Hg4Se3Te (Cmmm)

This crystal was built from Pb4Se3Te (Cmmm) by replacing Pb by Hg.

Method
VASP relaxed the cell in r2SCAN, with PBE PAW potentials (Se, Te, Hg), a 500 eV cutoff, Gaussian smearing of 0.1 eV. A copy was also relaxed with PBEsol (VASP), the machine-learned potential SevenNet-l3i5 and TM (VASP).

Computing times, on virtual CPUs of a shared Intel Xeon server
Method | k-points | One run
r2SCAN (VASP) | 5×5×8 | 5.8 min on 1 CPU
PBEsol (VASP) | 5×5×8 | 2.8 min on 1 CPU
r2SCAN+rVV10 (VASP) | 5×5×8 | 12 min on 1 CPU
TM (VASP) | 5×5×8 | 88 s on 4 CPUs
HSE06 (VASP) | 3×3×5 | 8.9 min on 16 CPUs
SevenNet-l3i5 | n/a | under 1 s on 1 CPU
One run is the wall time to compute the 8-atom cell from scratch, at fixed geometry with those k-points, plus any analysis of its bands, orbitals and charges, which differs between methods.

A machine-learned potential finds that this structure, once disturbed, distorts and gains at least 127 meV per atom. TM is Tao and Mo's meta-GGA, which comes from an expansion of the density matrix. The density of states is a broadened average over interpolated bands, and can be 20% or more from the value at the Fermi level itself.

Structure
The crystal is orthorhombic (Cmmm). Its primitive cell in extended XYZ format, in Å:
8
Lattice="4.1378 -5.8501 0 4.1378 5.8501 0 0 0 4.1143" pbc="T T T"
Se 0 0 2.057
Se 2.069 2.925 0
Se 2.069 -2.925 0
Te 4.138 0 2.057
Hg 1.989 0 0
Hg 6.286 0 0
Hg 4.138 -2.976 2.057
Hg 4.138 2.976 2.057

Stability
At 0 K, local-orbital WC in the program SIESTA finds it unstable, with imaginary vibration at the zone centre (down to 38i cm⁻¹).

Properties
Formation energy (eV/atom): r2SCAN gives −0.074, PBEsol gives −0.085, SevenNet-l3i5 gives −0.043, TM gives −0.061
Volume per atom (Å³): r2SCAN gives 24.90, PBEsol gives 23.97, SevenNet-l3i5 gives 25.73, TM gives 24.23
Bulk modulus (GPa): r2SCAN gives 63, PBEsol gives 68, SevenNet-l3i5 gives 55
Density of states at E_F (states/eV per atom): r2SCAN gives 0.53, PBEsol gives 0.53, TM gives 0.52
Shear modulus (GPa): r2SCAN gives 18, PBEsol gives 21, SevenNet-l3i5 gives 14
Debye temperature from elasticity (K): r2SCAN gives 157, PBEsol gives 169, SevenNet-l3i5 gives 141

It has no band gap in r2SCAN, and the states at the Fermi level are mainly Se p and Te p.